Relaxed structures: Mg3Y

In Mg3Y, every Y atom was replaced by Ca, Sc or La. Each began in the structure of Mg3Y, and the atoms and the lattice relaxed within its symmetry.

Mg3Y (P63/mmc), relaxed in vdW-DF-cx (VASP):
{"group": "P6_3/mmc", "cell": {"a": 6.658, "c": 5.147}, "sites": [["Mg", "6h", 0.1631, 0.3262, 0.25], ["Y", "2d", "1/3", "2/3", 0.75]]}

Mg3Y (P63/mmc), relaxed in r2SCAN+SOC (our DFT code):
{"group": "P6_3/mmc", "cell": {"a": 6.703, "c": 5.152}, "sites": [["Mg", "6h", 0.1612, 0.3225, 0.25], ["Y", "2d", "1/3", "2/3", 0.75]]}

Mg3Y (P63/mmc), relaxed in SCAN+rVV10 (VASP):
{"group": "P6_3/mmc", "cell": {"a": 6.665, "c": 5.138}, "sites": [["Mg", "6h", 0.1613, 0.3225, 0.25], ["Y", "2d", "1/3", "2/3", 0.75]]}

Mg3Ca (P63/mmc), relaxed in vdW-DF-cx (VASP):
{"group": "P6_3/mmc", "cell": {"a": 6.813, "c": 5.301}, "sites": [["Ca", "2d", "1/3", "2/3", 0.75], ["Mg", "6h", 0.1595, 0.319, 0.25]]}

Mg3Ca (P63/mmc), relaxed in r2SCAN+SOC (our DFT code):
{"group": "P6_3/mmc", "cell": {"a": 6.852, "c": 5.285}, "sites": [["Ca", "2d", "1/3", "2/3", 0.75], ["Mg", "6h", 0.1576, 0.3152, 0.25]]}

Mg3Ca (P63/mmc), relaxed in SCAN+rVV10 (VASP):
{"group": "P6_3/mmc", "cell": {"a": 6.835, "c": 5.26}, "sites": [["Ca", "2d", "1/3", "2/3", 0.75], ["Mg", "6h", 0.157, 0.314, 0.25]]}

Mg3Sc (P63/mmc), relaxed in r2SCAN (our DFT code):
{"group": "P6_3/mmc", "cell": {"a": 6.431, "c": 5.097}, "sites": [["Mg", "6h", 0.1663, 0.3327, 0.25], ["Sc", "2d", "1/3", "2/3", 0.75]]}

Mg3Sc (P63/mmc), relaxed in PBEsol (our DFT code):
{"group": "P6_3/mmc", "cell": {"a": 6.394, "c": 5.061}, "sites": [["Mg", "6h", 0.1671, 0.3342, 0.25], ["Sc", "2d", "1/3", "2/3", 0.75]]}

Mg3Sc (P63/mmc), relaxed in vdW-DF-cx (VASP):
{"group": "P6_3/mmc", "cell": {"a": 6.419, "c": 5.078}, "sites": [["Mg", "6h", 0.1671, 0.3342, 0.25], ["Sc", "2d", "1/3", "2/3", 0.75]]}

Mg3Sc (P63/mmc), relaxed in r2SCAN+SOC (our DFT code):
{"group": "P6_3/mmc", "cell": {"a": 6.433, "c": 5.094}, "sites": [["Mg", "6h", 0.1663, 0.3326, 0.25], ["Sc", "2d", "1/3", "2/3", 0.75]]}

Mg3Sc (P63/mmc), relaxed in SCAN+rVV10 (VASP):
{"group": "P6_3/mmc", "cell": {"a": 6.401, "c": 5.071}, "sites": [["Mg", "6h", 0.1661, 0.3323, 0.25], ["Sc", "2d", "1/3", "2/3", 0.75]]}

Mg3Sc (P63/mmc), relaxed in HSE06 (our DFT code):
{"group": "P6_3/mmc", "cell": {"a": 6.439, "c": 5.114}, "sites": [["Mg", "6h", 0.1667, 0.3334, 0.25], ["Sc", "2d", "1/3", "2/3", 0.75]]}

Mg3La (P63/mmc), relaxed in vdW-DF-cx (VASP):
{"group": "P6_3/mmc", "cell": {"a": 6.887, "c": 5.253}, "sites": [["La", "2d", "1/3", "2/3", 0.75], ["Mg", "6h", 0.1612, 0.3223, 0.25]]}

Mg3La (P63/mmc), relaxed in r2SCAN+SOC (our DFT code):
{"group": "P6_3/mmc", "cell": {"a": 6.964, "c": 5.253}, "sites": [["La", "2d", "1/3", "2/3", 0.75], ["Mg", "6h", 0.1585, 0.3169, 0.25]]}

Mg3La (P63/mmc), relaxed in SCAN+rVV10 (VASP):
{"group": "P6_3/mmc", "cell": {"a": 6.921, "c": 5.234}, "sites": [["La", "2d", "1/3", "2/3", 0.75], ["Mg", "6h", 0.1584, 0.3168, 0.25]]}

Mg3La (P63/mmc), relaxed in HSE06 (our DFT code):
{"group": "P6_3/mmc", "cell": {"a": 6.977, "c": 5.25}, "sites": [["La", "2d", "1/3", "2/3", 0.75], ["Mg", "6h", 0.1591, 0.3182, 0.25]]}

Mg3La (P63/mmc), relaxed in rev-vdW-DF2 (CP2K):
{"group": "P6_3/mmc", "cell": {"a": 6.986, "c": 5.29}, "sites": [["La", "2d", "1/3", "2/3", 0.75], ["Mg", "6h", 0.161, 0.3221, 0.25]]}

Mg3Ca (P63/mmc), held on the lattice of Mg3Y, relaxed in r2SCAN (our DFT code):
{"group": "P6_3/mmc", "cell": {"a": 6.699, "c": 5.158}, "sites": [["Ca", "2d", "1/3", "2/3", 0.75], ["Mg", "6h", 0.1585, 0.317, 0.25]]}

Mg3Ca (P63/mmc), held on the lattice of Mg3Y, relaxed in PBEsol (our DFT code):
{"group": "P6_3/mmc", "cell": {"a": 6.632, "c": 5.134}, "sites": [["Ca", "2d", "1/3", "2/3", 0.75], ["Mg", "6h", 0.16, 0.32, 0.25]]}

Mg3Ca (P63/mmc), held on the lattice of Mg3Y, relaxed in vdW-DF-cx (VASP):
{"group": "P6_3/mmc", "cell": {"a": 6.658, "c": 5.147}, "sites": [["Ca", "2d", "1/3", "2/3", 0.75], ["Mg", "6h", 0.16, 0.3201, 0.25]]}

Mg3Ca (P63/mmc), held on the lattice of Mg3Y, relaxed in r2SCAN+SOC (our DFT code):
{"group": "P6_3/mmc", "cell": {"a": 6.703, "c": 5.151}, "sites": [["Ca", "2d", "1/3", "2/3", 0.75], ["Mg", "6h", 0.1584, 0.3167, 0.25]]}

Mg3Ca (P63/mmc), held on the lattice of Mg3Y, relaxed in SCAN+rVV10 (VASP):
{"group": "P6_3/mmc", "cell": {"a": 6.665, "c": 5.137}, "sites": [["Ca", "2d", "1/3", "2/3", 0.75], ["Mg", "6h", 0.1583, 0.3165, 0.25]]}

Mg3Ca (P63/mmc), held on the lattice of Mg3Y, relaxed in HSE06 (our DFT code):
{"group": "P6_3/mmc", "cell": {"a": 6.708, "c": 5.17}, "sites": [["Ca", "2d", "1/3", "2/3", 0.75], ["Mg", "6h", 0.1591, 0.3182, 0.25]]}
